Relaxed structures: CuCd2ScTe4

The Sc and Cd atoms of CuCd2ScTe4 were arranged in different patterns on the sites that they share. All patterns used one cell of 16 atoms with 6 of these sites, and the atoms and the lattice relaxed.

CuCd2ScTe4 (Fmm2), relaxed in HSE06 (VASP):
{"group": "Fmm2", "cell": {"a": 9.092, "b": 9.094, "c": 12.766}, "sites": [["Cd", "8b", 0.25, 0.25, 0.25], ["Cu", "4a", 0, 0, 0.0001], ["Sc", "4a", 0, 0, 0.5], ["Te", "8c", 0, 0.2386, 0.8833], ["Te", "8d", 0.2387, 0, 0.1167]]}

CuCd2ScTe4 (Fmm2), relaxed in PBEsol (VASP):
{"group": "Fmm2", "cell": {"a": 8.993, "b": 8.995, "c": 12.561}, "sites": [["Cd", "8b", 0.25, 0.25, 0.25], ["Cu", "4a", 0, 0, 0], ["Sc", "4a", 0, 0, 0.5], ["Te", "8c", 0, 0.2354, 0.8844], ["Te", "8d", 0.2354, 0, 0.1156]]}

CuCd2ScTe4 (Fmm2), relaxed in r2SCAN (VASP):
{"group": "Fmm2", "cell": {"a": 9.066, "b": 9.072, "c": 12.748}, "sites": [["Cd", "8b", 0.25, 0.25, 0.25], ["Cu", "4a", 0, 0, 0.9999], ["Sc", "4a", 0, 0, 0.4999], ["Te", "8c", 0, 0.2365, 0.884], ["Te", "8d", 0.2365, 0, 0.116]]}

CuCd2ScTe4 (C2), relaxed in HSE06 (VASP):
{"group": "C2", "cell": {"a": 9.073, "b": 12.811, "c": 6.417, "beta": 134.99}, "sites": [["Cd", "2a", 0, 0.5001, 0], ["Cd", "2b", 0, 0.2501, 0.5], ["Cu", "2a", 0, 0, 0], ["Sc", "2b", 0, 0.7499, 0.5], ["Te", "4c", 0.2321, 0.8807, 0.9935], ["Te", "4c", 0.2384, 0.1193, 0.4705]]}

CuCd2ScTe4 (C2), relaxed in PBEsol (VASP):
{"group": "C2", "cell": {"a": 8.954, "b": 12.678, "c": 6.331, "beta": 134.99}, "sites": [["Cd", "2a", 0, 0.5001, 0], ["Cd", "2b", 0, 0.25, 0.5], ["Cu", "2a", 0, 0.9999, 0], ["Sc", "2b", 0, 0.75, 0.5], ["Te", "4c", 0.2301, 0.8821, 0.4654], ["Te", "4c", 0.2352, 0.1179, 0.0052]]}

CuCd2ScTe4 (C2), relaxed in r2SCAN (VASP):
{"group": "C2", "cell": {"a": 9.055, "b": 12.781, "c": 6.404, "beta": 134.98}, "sites": [["Cd", "2a", 0, 0.5, 0], ["Cd", "2b", 0, 0.25, 0.5], ["Cu", "2a", 0, 0, 0], ["Sc", "2b", 0, 0.7501, 0.5], ["Te", "4c", 0.2304, 0.8816, 0.9941], ["Te", "4c", 0.2364, 0.1184, 0.4667]]}

CuCd2ScTe4 (Ama2), relaxed in PBEsol (VASP):
{"group": "Ama2", "cell": {"a": 9.007, "b": 8.905, "c": 12.69}, "sites": [["Cd", "4a", 0, 0, 0.4982], ["Cd", "4b", 0.25, 0.2372, 0.2487], ["Cu", "4b", 0.25, 0.254, 0.7501], ["Sc", "4a", 0, 0, 0], ["Te", "4b", 0.25, 0.0141, 0.8667], ["Te", "4b", 0.25, 0.4799, 0.8713], ["Te", "8c", 0.0178, 0.2528, 0.6325]]}

CuCd2ScTe4 (Ama2), relaxed in r2SCAN (VASP):
{"group": "Ama2", "cell": {"a": 9.103, "b": 9.014, "c": 12.798}, "sites": [["Cd", "4a", 0, 0, 0.4975], ["Cd", "4b", 0.25, 0.2377, 0.249], ["Cu", "4b", 0.25, 0.2551, 0.7499], ["Sc", "4a", 0, 0, 0.0007], ["Te", "4b", 0.25, 0.0141, 0.868], ["Te", "4b", 0.25, 0.481, 0.871], ["Te", "8c", 0.0169, 0.2527, 0.6319]]}

CuCd2ScTe4 (Aem2), relaxed in PBEsol (VASP):
{"group": "Aem2", "cell": {"a": 8.927, "b": 9.003, "c": 12.662}, "sites": [["Cd", "4b", 0.5, 0, 0.0035], ["Cd", "4c", 0.2573, 0.25, 0.2507], ["Cu", "4c", 0.2501, 0.25, 0.7504], ["Sc", "4a", 0, 0, 0.4982], ["Te", "4c", 0.0153, 0.25, 0.6299], ["Te", "4c", 0.4805, 0.25, 0.6324], ["Te", "8d", 0.2476, 0.0173, 0.8674]]}

CuCd2ScTe4 (Aem2), relaxed in r2SCAN (VASP):
{"group": "Aem2", "cell": {"a": 9.033, "b": 9.103, "c": 12.774}, "sites": [["Cd", "4b", 0.5, 0, 0.004], ["Cd", "4c", 0.2588, 0.25, 0.251], ["Cu", "4c", 0.2493, 0.25, 0.7501], ["Sc", "4a", 0, 0, 0.4977], ["Te", "4c", 0.0134, 0.25, 0.6288], ["Te", "4c", 0.4804, 0.25, 0.6324], ["Te", "8d", 0.2474, 0.0167, 0.868]]}
